Relaxed structures: InAl3Sb4

One point defect at a time was put into InAl3Sb4: Sb-on-Al antisite (site 2 of 2); In vacancy; Al-on-In antisite. The perfect cell has 32 atoms. Its lattice was held, and the atoms relaxed.

A neutral Sb-on-Al antisite (site 2 of 2) in InAl3Sb4 (Amm2), 32-atom cell, relaxed in PBEsol (VASP):
{"group": "Cmm2", "cell": {"a": 8.852, "b": 17.692, "c": 12.49}, "sites": [["Al", "2b", 0, 0.5, 0.4985], ["Al", "4e", 0, 0.2463, 0.0009], ["Al", "8f", 0.2446, 0.3735, 0.2462], ["Al", "8f", 0.2458, 0.3736, 0.7537], ["In", "2a", 0, 0, 0.9989], ["In", "2b", 0, 0.5, 0.9984], ["In", "4e", 0, 0.2507, 0.4999], ["Sb", "2a", 0, 0, 0.5021], ["Sb", "4c", 0.25, 0.25, 0.122], ["Sb", "4c", 0.25, 0.25, 0.6334], ["Sb", "4d", 0.2251, 0.5, 0.6384], ["Sb", "4d", 0.2497, 0.5, 0.1326], ["Sb", "4e", 0, 0.128, 0.869], ["Sb", "4e", 0, 0.1302, 0.3573], ["Sb", "4e", 0, 0.3681, 0.8763], ["Sb", "4e", 0, 0.3793, 0.3713]]}

A neutral In vacancy in InAl3Sb4 (Amm2), 32-atom cell, relaxed in PBEsol (VASP):
{"group": "Cmm2", "cell": {"a": 8.852, "b": 17.692, "c": 12.49}, "sites": [["Al", "2a", 0, 0, 0.5008], ["Al", "2b", 0, 0.5, 0.4998], ["Al", "4e", 0, 0.2446, 0.999], ["Al", "8f", 0.2426, 0.1224, 0.7577], ["Al", "8f", 0.2453, 0.1205, 0.2423], ["In", "2b", 0, 0.5, 0.0114], ["In", "4e", 0, 0.2543, 0.4992], ["Sb", "4c", 0.25, 0.25, 0.1246], ["Sb", "4c", 0.25, 0.25, 0.6381], ["Sb", "4d", 0.2042, 0, 0.1102], ["Sb", "4d", 0.2493, 0.5, 0.6259], ["Sb", "4e", 0, 0.111, 0.8889], ["Sb", "4e", 0, 0.1221, 0.3714], ["Sb", "4e", 0, 0.3704, 0.8736], ["Sb", "4e", 0, 0.3824, 0.3635]]}

A neutral Al-on-In antisite in InAl3Sb4 (Amm2), 32-atom cell, relaxed in PBEsol (VASP):
{"group": "Cmm2", "cell": {"a": 8.852, "b": 17.692, "c": 12.49}, "sites": [["Al", "2a", 0, 0, 0.5006], ["Al", "2a", 0, 0, 0.9998], ["Al", "2b", 0, 0.5, 0.4999], ["Al", "4e", 0, 0.2487, 0.0003], ["Al", "8f", 0.2481, 0.1245, 0.2484], ["Al", "8f", 0.2482, 0.1239, 0.7518], ["In", "2b", 0, 0.5, 0.9997], ["In", "4e", 0, 0.2518, 0.4995], ["Sb", "4c", 0.25, 0.25, 0.1248], ["Sb", "4c", 0.25, 0.25, 0.6349], ["Sb", "4d", 0.2407, 0, 0.1275], ["Sb", "4d", 0.2497, 0.5, 0.6249], ["Sb", "4e", 0, 0.1215, 0.3719], ["Sb", "4e", 0, 0.1237, 0.8766], ["Sb", "4e", 0, 0.3702, 0.871], ["Sb", "4e", 0, 0.3802, 0.3683]]}
